Relaxed structures: BaCl2

Films of BaCl2 with (111) faces were cut to different thicknesses. Each has the bulk's composition, and bare surfaces. The in-plane lattice was held at the bulk's, and all atoms relaxed.

The (111) surface of BaCl2 (Fm-3m), 4.3 Å film, relaxed in PBE (Quantum ESPRESSO):
3
Lattice="5.2259 0 0 -2.6129 4.5257 0 0 0 15.1342" pbc="T T F"
Cl 0 0 6.447
Ba 0 3.017 7.567
Cl 2.613 1.509 8.687

The (111) surface of BaCl2 (Fm-3m), 4.3 Å film, relaxed in PBEsol (VASP):
3
Lattice="5.1082 0 0 -2.5541 4.4238 0 0 0 15.1342" pbc="T T F"
Cl 0 0 6.476
Ba 0 2.949 7.567
Cl 2.554 1.475 8.659

The (111) surface of BaCl2 (Fm-3m), 4.3 Å film, relaxed in r2SCAN (VASP):
3
Lattice="5.1854 0 0 -2.5927 4.4907 0 0 0 15.1342" pbc="T T F"
Cl 0 0 6.454
Ba 0 2.994 7.567
Cl 2.593 1.497 8.68

The (111) surface of BaCl2 (Fm-3m), 8.5 Å film, relaxed in PBE (Quantum ESPRESSO):
6
Lattice="5.2259 0 0 -2.6129 4.5257 0 0 0 19.4026" pbc="T T F"
Cl 0 0 6.485
Ba 0 3.017 7.593
Cl 2.613 1.509 8.666
Cl 0 3.017 10.736
Ba 2.613 1.509 11.809
Cl 0 0 12.918

The (111) surface of BaCl2 (Fm-3m), 8.5 Å film, relaxed in PBEsol (VASP):
6
Lattice="5.1082 0 0 -2.5541 4.4238 0 0 0 19.4026" pbc="T T F"
Cl 0 0 6.561
Ba 0 2.949 7.639
Cl 2.554 1.475 8.689
Cl 0 2.949 10.714
Ba 2.554 1.475 11.763
Cl 0 0 12.842

The (111) surface of BaCl2 (Fm-3m), 8.5 Å film, relaxed in r2SCAN (VASP):
6
Lattice="5.1854 0 0 -2.5927 4.4907 0 0 0 19.4026" pbc="T T F"
Cl 0 0 6.503
Ba 0 2.994 7.602
Cl 2.593 1.497 8.672
Cl 0 2.994 10.731
Ba 2.593 1.497 11.801
Cl 0 0 12.899

The (111) surface of BaCl2 (Fm-3m), 12.8 Å film, relaxed in PBE (Quantum ESPRESSO):
9
Lattice="5.2259 0 0 -2.6129 4.5257 0 0 0 23.6711" pbc="T T F"
Cl 0 0 6.481
Ba 0 3.017 7.591
Cl 2.613 1.509 8.656
Cl 0 3.017 10.76
Ba 2.613 1.509 11.836
Cl 0 0 12.911
Cl 2.613 1.509 15.015
Ba 0 0 16.081
Cl 0 3.017 17.19

The (111) surface of BaCl2 (Fm-3m), 12.8 Å film, relaxed in PBEsol (VASP):
9
Lattice="5.1082 0 0 -2.5541 4.4238 0 0 0 23.6711" pbc="T T F"
Cl 0 0 6.605
Ba 0 2.949 7.684
Cl 2.554 1.475 8.725
Cl 0 2.949 10.783
Ba 2.554 1.475 11.836
Cl 0 0 12.888
Cl 2.554 1.475 14.946
Ba 0 0 15.987
Cl 0 2.949 17.066

The (111) surface of BaCl2 (Fm-3m), 12.8 Å film, relaxed in r2SCAN (VASP):
9
Lattice="5.1854 0 0 -2.5927 4.4907 0 0 0 23.6711" pbc="T T F"
Cl 0 0 6.515
Ba 0 2.994 7.616
Cl 2.593 1.497 8.676
Cl 0 2.994 10.766
Ba 2.593 1.497 11.836
Cl 0 0 12.905
Cl 2.593 1.497 14.995
Ba 0 0 16.055
Cl 0 2.994 17.156

The (111) surface of BaCl2 (Fm-3m), 17.1 Å film, relaxed in PBE (Quantum ESPRESSO):
12
Lattice="5.2259 0 0 -2.6129 4.5257 0 0 0 27.9395" pbc="T T F"
Cl 0 0 6.48
Ba 0 3.017 7.589
Cl 2.613 1.509 8.655
Cl 0 3.017 10.756
Ba 2.613 1.509 11.832
Cl 0 0 12.9
Cl 2.613 1.509 15.04
Ba 0 0 16.108
Cl 0 3.017 17.183
Cl 0 0 19.284
Ba 0 3.017 20.35
Cl 2.613 1.509 21.459

The (111) surface of BaCl2 (Fm-3m), 17.1 Å film, relaxed in PBEsol (VASP):
12
Lattice="5.1082 0 0 -2.5541 4.4238 0 0 0 27.9395" pbc="T T F"
Cl 0 0 6.649
Ba 0 2.949 7.729
Cl 2.554 1.475 8.771
Cl 0 2.949 10.826
Ba 2.554 1.475 11.879
Cl 0 0 12.925
Cl 2.554 1.475 15.015
Ba 0 0 16.06
Cl 0 2.949 17.113
Cl 0 0 19.168
Ba 0 2.949 20.211
Cl 2.554 1.475 21.29

The (111) surface of BaCl2 (Fm-3m), 17.1 Å film, relaxed in r2SCAN (VASP):
12
Lattice="5.1854 0 0 -2.5927 4.4907 0 0 0 27.9395" pbc="T T F"
Cl 0 0 6.529
Ba 0 2.994 7.624
Cl 2.593 1.497 8.686
Cl 0 2.994 10.773
Ba 2.593 1.497 11.845
Cl 0 0 12.91
Cl 2.593 1.497 15.03
Ba 0 0 16.095
Cl 0 2.994 17.167
Cl 0 0 19.253
Ba 0 2.994 20.315
Cl 2.593 1.497 21.411
